Crystal record: SrMg3ZnO5 (Cm)

SrMg3ZnO5 was modelled from SrCa4O5 (C2/m) by replacing Ca by Mg, then replacing 25% of the Mg by Zn in an ordered pattern.

Structure relaxed by r2SCAN in the program VASP. Also run on that structure: the hybrid HSE06 (VASP). Relaxed separately: PBEsol (VASP) and the machine-learned potential MACE-MPA-0.

Computing times, on virtual CPUs of a shared Intel Xeon server
Method | k-points | One run
r2SCAN (VASP) | 8×8×8 | 2.8 min on 8 CPUs
PBEsol (VASP) | 8×8×8 | 3.6 min on 2 CPUs
SCAN+rVV10 (VASP) | 8×8×8 | 7.5 min on 4 CPUs
HSE06 (VASP) | 5×5×5 | 22 min on 16 CPUs
MACE-MPA-0 | n/a | under 1 s on 1 CPU
One run is the wall time to compute the 10-atom cell from scratch, at fixed geometry with those k-points, plus any analysis of its bands, orbitals and charges, which differs between methods.

The crystal is monoclinic (Cm). Its primitive cell in fractional coordinates:
a, b, c = 3.067, 5.258, 7.639 Å; α, β, γ = 75.38°, 101.58°, 106.95°
O 0.0016 0.5023 0.501
O 0.7878 0.8999 0.6757
O 0.21 0.0915 0.3285
O 0.589 0.3415 0.8366
O 0.4049 0.6559 0.1538
Zn 0.8274 0.4044 0.2504
Mg 0.1736 0.5986 0.7486
Mg 0.6038 0.7978 0.4098
Mg 0.3953 0.1979 0.5927
Sr 0.0065 0.0101 0.0029

Sr has 6 O at 2.41 to 2.62 Å; Zn has 5 O at 2.02 to 2.19 Å.

Property | r2SCAN | HSE06 | PBEsol | MACE-MPA-0
Band gap (eV) | 3.18 | 4.21 | 2.57 | n/a
Formation energy (eV/atom) | −2.613 | n/a | −2.430 | −2.459
Volume per atom (Å³) | 11.29 | n/a | 11.23 | 11.64
Bulk modulus (GPa) | n/a | n/a | n/a | 88
Harmonic-mean electron mass (m_e) | 0.373 | n/a | 0.327 | n/a

In r2SCAN the gap is indirect; the valence edge is mainly O p and Zn d.

At 0 K, MACE-MPA-0 finds no imaginary vibration in a supercell of 80 atoms.